Crystal record: Ta4NbMo3C4 (Pm)

The starting structure is that of Ta2C (P-3m1), with 3/8 of the Ta replaced by Mo and 1/8 of the Ta replaced by Nb in one ordered arrangement.

How was it computed?
r2SCAN: meta-GGA DFT (VASP), gave the structure
MACE-MPA-0: machine-learned potential, relaxed for itself

Computing times, on virtual CPUs of a shared Intel Xeon server
Method | k-points | One run
r2SCAN (VASP) | 7×11×3 | not given
r2SCAN (GPAW) | 7×11×3 | 3.7 min on 8 CPUs
r2SCAN+rVV10 (VASP) | 7×11×3 | not given
MACE-MPA-0 | n/a | under 1 s on 1 CPU
One run is the wall time to compute the 12-atom cell from scratch, at fixed geometry with those k-points, plus any analysis of its bands, orbitals and charges, which differs between methods.

The formation energy's elemental references include diamond-cubic C. The density of states is a broadened average over interpolated bands, and can be 20% or more from the value at the Fermi level itself.

Where are the atoms?
Monoclinic, Pm (No. 6), with a = 4.821 Å, b = 3.099 Å, c = 10.727 Å, β = 90.2°
C 1a (0.005, 0, 0), 1b (0.999, 1/2, 0.2511), 1a (0.993, 0, 0.4985), 1b (0.998, 1/2, 0.7498)
Nb 1b (0.261, 1/2, 0.0879)
Mo 1a (0.760, 0, 0.1665), 1a (0.242, 0, 0.3345), 1a (0.752, 0, 0.6659)
Ta 1b (0.737, 1/2, 0.4135), 1b (0.251, 1/2, 0.5819), 1b (0.747, 1/2, 0.9176), 1a (0.255, 0, 0.8328)

What does the calculation predict?
Property | Method and value
Formation energy (eV/atom) | r2SCAN gives −0.491, MACE-MPA-0 gives −0.437
Volume per atom (Å³) | r2SCAN gives 13.35, MACE-MPA-0 gives 13.32
Bulk modulus (GPa) | MACE-MPA-0 gives 270
Density of states within 0.4 eV of E_F (states/eV per atom) | r2SCAN gives 0.39

It has no band gap in r2SCAN, and the states at the Fermi level are mainly Mo d and Ta d.

What is known of its stability?
At 0 K, MACE-MPA-0 finds no imaginary vibration in a supercell of 48 atoms.